Mg4AuTl (I422)

Mg4AuTl was modelled from Mg4PdAl (I422) by replacing Al by Tl, then replacing Pd by Au.

r2SCAN: meta-GGA DFT (our DFT code), gave the structure
HSE06: hybrid DFT (our DFT code), relaxed for itself
PBEsol: plane-wave DFT (our DFT code), relaxed for itself
PET-OMat-S: machine-learned potential, relaxed for itself

Computing times, on virtual CPUs of a shared AMD EPYC server
Method | k-points | One run
r2SCAN (our DFT code) | 9×9×9 | 70 s on 1 CPU
r2SCAN (VASP) | 9×9×9 | not given
PBEsol (our DFT code) | 9×9×9 | 45 s on 1 CPU
HLE17 (VASP) | 9×9×9 | not given
r2SCAN+rVV10 (our DFT code) | 9×9×9 | 47 s on 1 CPU
HSE06 (our DFT code) | 7×7×7 | 43 s on 6 CPUs
PET-OMat-S | n/a | under 1 s on 1 CPU
One run is the wall time to compute the 6-atom cell from scratch, at fixed geometry with those k-points, plus any analysis of its bands, orbitals and charges, which differs between methods.

HSE06 tends to make a metal's bands too wide and its moments too large, so a GGA is often nearer to measurement. The density of states is a broadened average over interpolated bands, and can be 20% or more from the value at the Fermi level itself.

The crystal is tetragonal (I422). Its primitive cell in POSCAR format:
Mg4AuTl
1.0
-3.3551 3.3551 2.9528
3.3551 -3.3551 2.9528
3.3551 3.3551 -2.9528
Mg Tl Au
4 1 1
Direct
0.0802 0.5802 0.1604
0.5802 0.4198 0.5
0.4198 0.9198 0.8396
0.9198 0.0802 0.5
0.5 0.5 0
0 0 0

At 0 K, r2SCAN finds no imaginary vibration at the zone centre.

Property | Method and value
Formation energy (eV/atom) | r2SCAN gives −0.161, HSE06 gives −0.160, PBEsol gives −0.173, PET-OMat-S gives −0.150
Volume per atom (Å³) | r2SCAN gives 22.16, HSE06 gives 22.50, PBEsol gives 22.01, PET-OMat-S gives 22.61
Bulk modulus (GPa) | HSE06 gives 47, PBEsol gives 50, PET-OMat-S gives 45
Density of states at E_F (states/eV per atom) | r2SCAN gives 0.32, HSE06 gives 0.30, PBEsol gives 0.34
Highest phonon at Γ (cm⁻¹) | r2SCAN gives 254, HSE06 gives 250, PBEsol gives 250, PET-OMat-S gives 246

It has no band gap in r2SCAN. It has none in HSE06 either.